Crystal record: La4CoO7 (C2/m)

The starting structure is that of La4PdO7 (C2/m), with Pd replaced by Co.

Method
VASP relaxed the atoms and the lattice in PBE+U, with PBE PAW potentials (O, Co, La), a 520 eV cutoff, Gaussian smearing of 0.05 eV, U = 3.32 eV on Co d and 4×3×3 k-points along the computed cell's own vectors. r2SCAN was run once at that geometry, with no U, from the same starting spins. The spins are collinear and spin–orbit coupling is left out, so no moment has an orbital part. An atom's moment is the part within a sphere round it, so the atoms' moments needn't add up to the cell's. In a test, such moments on V to Ni lay typically 0.2 to 0.4 μB from measured ordered moments. In a test, a search of spin orders like the one below ended with antiparallel spins for three in four known antiferromagnets, and with parallel ones for seven in eight ferromagnets.

Computing times, on virtual CPUs of a shared Intel Xeon server
Method | k-points | Work | Runs | Total CPU time
PBE+U (VASP) | 4×3×3 | 1 cell of 24 atoms, relaxed | 9 | 26 h
r2SCAN (VASP) | 4×3×3 | 1 cell of 24 atoms, fixed geometry | 1 | 2.8 h
A total includes any relaxation, mostly from another method's geometry, and further runs for band edges, spin states, other properties or references, whose cells and meshes can differ.

The PBE+U formation energy is against the pure elements, each relaxed by the same method but with no U on Co. It includes the fitted corrections of Wang et al. (2021) that the Materials Project uses: −0.687 eV for each O and −1.638 eV for each Co. In a test on known compounds, such values lay typically 0.05 eV per atom from measured enthalpies, and over 0.18 in one case of ten. It doesn't show whether the crystal is stable against other compounds.

Structure
The crystal is monoclinic (C2/m). Its 24-atom cell in extended XYZ format, in Å:
24
Lattice="-6.643 2.0549 -0.0176 -0.2865 2.0549 -6.8245 0 -8.2197 0" pbc="T T T"
O -1.114 -2.055 -3.055
O -5.815 2.055 -3.787
O -2.092 2.055 -6.117
O -4.837 -2.055 -0.725
O -2.947 0 -2.071
O 0 -2.055 0
O -3.983 0 -4.771
O -1.114 -6.165 -3.055
O -5.815 -2.055 -3.787
O -2.092 -2.055 -6.117
O -4.837 -6.165 -0.725
O -2.947 -4.11 -2.071
O 0 -6.165 0
O -3.983 -4.11 -4.771
Co 0 0 0
Co 0 -4.11 0
La -5.299 0 -2.651
La -1.63 0 -4.191
La -2.287 -2.055 -1.066
La -4.643 2.055 -5.776
La -5.299 -4.11 -2.651
La -1.63 -4.11 -4.191
La -2.287 -6.165 -1.066
La -4.643 -2.055 -5.776

Spin moments in μB, in the same order of atoms:
PBE+U: 0.00 0.00 0.07 −0.07 0.00 0.00 0.00 0.00 0.00 −0.07 0.07 0.00 0.00 0.00 2.56 −2.56 0.00 0.00 0.00 0.00 0.00 0.00 0.00 0.00
r2SCAN: 0.00 0.00 0.10 −0.10 0.00 0.00 0.00 0.00 0.00 −0.10 0.10 0.00 0.00 0.00 2.49 −2.49 0.00 0.00 0.00 0.00 0.00 0.00 0.00 0.00

Results
Property | Method and value
Net spin moment of the 24-atom cell | PBE+U gives 0.00 μB, r2SCAN gives 0.00 μB
Formation energy | PBE+U gives −3.410 eV/atom
Volume | PBE+U gives 15.53 Å³ per atom

In PBE+U the state given has antiparallel spins that cancel, and a gap at the computed k-points. Its spins started with sizes of 4 μB on Co. The cell was doubled to hold this order. The crystal was first relaxed from a start with parallel spins, and two other patterns of signs were then tried at that geometry. The lower lay 82 meV per atom of Co below the first state, so it was relaxed in its turn and is the one given. The first had parallel spins, with a net moment of 6.00 μB for this cell. An order that wasn't tried may lie lower. The relaxation kept the symmetry of the atoms and their starting spins. Any distortions of under 0.02 Å were then averaged out.